Relaxed structures: Ir3Ga2Al

Films of Ir3Ga2Al were cut with (110) or (101) faces. Each has the bulk's composition, and bare surfaces. Indices refer to the conventional cell of the ordered crystal (P4/mmm). On the cubic axes of the simpler crystal in which Al and Ga aren't told apart, (110) is of the type {110} and (101) is of the type {310}. The in-plane lattice was held at the bulk's, and all atoms relaxed.

The (110) surface of Ir3Ga2Al (P4/mmm), 8.5 Å film, relaxed in r2SCAN:
24
Lattice="9.0555 0 0 0 4.2625 0 0 0 19.3759" pbc="T T F"
Ga 1.512 0 6.256
Ga 7.544 0 6.256
Al 4.528 0 6.476
Ir 0 2.131 6.594
Ir 3.017 2.131 6.611
Ir 6.038 2.131 6.611
Ga 1.505 2.131 8.604
Al 4.528 2.131 8.615
Ga 7.55 2.131 8.604
Ir 0 0 8.675
Ir 3.032 0 8.677
Ir 6.024 0 8.677
Ir 0 2.131 10.701
Ir 3.032 2.131 10.699
Ir 6.024 2.131 10.699
Ga 1.505 0 10.772
Al 4.528 0 10.76
Ga 7.55 0 10.772
Ir 0 0 12.781
Ir 3.017 0 12.765
Ir 6.038 0 12.765
Al 4.528 2.131 12.9
Ga 1.512 2.131 13.119
Ga 7.544 2.131 13.119

The (110) surface of Ir3Ga2Al (P4/mmm), 8.5 Å film, relaxed in PBEsol:
24
Lattice="9.0549 0 0 0 4.252 0 0 0 19.3759" pbc="T T F"
Ga 1.513 0 6.275
Ga 7.542 0 6.275
Al 4.527 0 6.464
Ir 0 2.126 6.61
Ir 3.016 2.126 6.622
Ir 6.039 2.126 6.622
Ga 1.507 2.126 8.615
Al 4.527 2.126 8.625
Ga 7.548 2.126 8.615
Ir 0 0 8.672
Ir 3.03 0 8.673
Ir 6.025 0 8.673
Ir 0 2.126 10.704
Ir 3.03 2.126 10.703
Ir 6.025 2.126 10.703
Ga 1.507 0 10.761
Al 4.527 0 10.751
Ga 7.548 0 10.761
Ir 0 0 12.766
Ir 3.016 0 12.754
Ir 6.039 0 12.754
Al 4.527 2.126 12.912
Ga 1.513 2.126 13.101
Ga 7.542 2.126 13.101

The (101) surface of Ir3Ga2Al (P4/mmm), 8.6 Å film, relaxed in r2SCAN:
18
Lattice="9.5439 0 0 0 3.014 0 0 0 20.6206" pbc="T T F"
Ga 0.885 1.507 6.588
Ir 5.751 0 6.719
Al 3.919 1.507 7.372
Ir 8.715 0 7.517
Ir 2.063 0 8.325
Ga 6.788 1.507 8.353
Ir 4.768 0 9.428
Ga 0.05 1.507 9.364
Ir 7.649 0 10.31
Al 2.878 1.507 10.31
Ir 0.987 0 11.193
Ga 5.705 1.507 11.256
Ir 3.692 0 12.296
Ga 8.511 1.507 12.268
Ir 6.584 0 13.104
Al 1.836 1.507 13.249
Ir 0.004 0 13.902
Ga 4.87 1.507 14.032

The (101) surface of Ir3Ga2Al (P4/mmm), 8.6 Å film, relaxed in PBEsol:
18
Lattice="9.541 0 0 0 3.0066 0 0 0 20.6206" pbc="T T F"
Ga 0.886 1.503 6.589
Ir 5.774 0 6.726
Al 3.926 1.503 7.363
Ir 8.704 0 7.52
Ir 2.066 0 8.328
Ga 6.782 1.503 8.373
Ir 4.766 0 9.431
Ga 0.054 1.503 9.36
Ir 7.647 0 10.31
Al 2.877 1.503 10.31
Ir 0.987 0 11.189
Ga 5.699 1.503 11.261
Ga 8.512 1.503 12.248
Ir 3.687 0 12.293
Ir 6.59 0 13.101
Al 1.828 1.503 13.257
Ir 9.52 0 13.894
Ga 4.867 1.503 14.032
